Tetragonal AgMn2GaSe4 from first principles

This crystal was built from AgZn2GaSe4 (I-42m) by replacing Zn by Mn.

Structure relaxed by r2SCAN in the program VASP. Also run on that structure: the hybrid HSE06 (VASP). Relaxed separately: PBEsol (VASP).

Computing times, on virtual CPUs of a shared Intel Xeon server
Method | k-points | One run
r2SCAN (VASP) | 10×10×10 | not given
r2SCAN (GPAW) | 10×10×10 | 11 min on 8 CPUs
PBEsol (VASP) | 10×10×10 | not given
mTASK (VASP) | 10×10×10 | not given
HSE06 (VASP) | 5×5×5 | not given
PBEsol+DMFT (w2dynamics) | 6×6×6 | not given
One run is the wall time to compute the 8-atom cell from scratch, at fixed geometry with those k-points, plus any analysis of its bands, orbitals and charges, which differs between methods. DMFT's k-points and times are for primitive cells, which can have fewer atoms, and one run covers its bands and all the iterations of its loop.

The formation energy's elemental references include antiferromagnetic fcc Mn. Bulk AgMn2GaSe4 was computed with parallel spins. At its relaxed geometry under PBEsol, the lower of two antiparallel starts ends about 165 meV per magnetic atom lower, so the moment, gap and stability given are not the ground state's.

The crystal is tetragonal (I-42m). Its primitive cell in extended XYZ format, in Å:
8
Lattice="-2.9852 2.9852 5.655 2.9852 -2.9852 5.655 2.9852 2.9852 -5.655" pbc="T T T"
Mn 2.985 0 2.828
Mn 0 2.985 2.828
Ga 0 0 5.655
Se 1.39 -1.39 4.245
Se 1.596 1.596 1.41
Se -1.39 1.39 4.245
Se 1.39 1.39 7.065
Ag 0 0 0

Mn has 4 Se at 2.55 Å; Ga has 4 Se at 2.42 Å; Ag has 4 Se at 2.66 Å.

Property | r2SCAN | HSE06 | PBEsol
Band gap (eV) | 0.86 | 1.55 | 0.00
Formation energy (eV/atom) | −0.731 | n/a | −0.322
Spin moment per atom (μB) | 1.25 | 1.25 | 1.25
Volume per atom (Å³) | 25.20 | n/a | 24.29
Harmonic-mean electron mass (m_e) | 0.102 | n/a | n/a

In r2SCAN the valence edge is mainly Se p and Mn d. Dynamical mean-field theory (PBEsol+DMFT in w2dynamics; U = 6 eV and J = 0.76 eV on Mn d; a static U of 3 eV on Se p) describes the paramagnet at 600 K. Such results depend on U and J, and a gap is typically 0.6 eV off. The paramagnet is an insulator, whose gap is set by a wide band with few states. It has a gap of about 1.5 eV and unscreened d moments of up to 4.8 μB.

At 0 K, the machine-learned potential PET-OMat-S finds no imaginary vibration in a supercell of 64 atoms.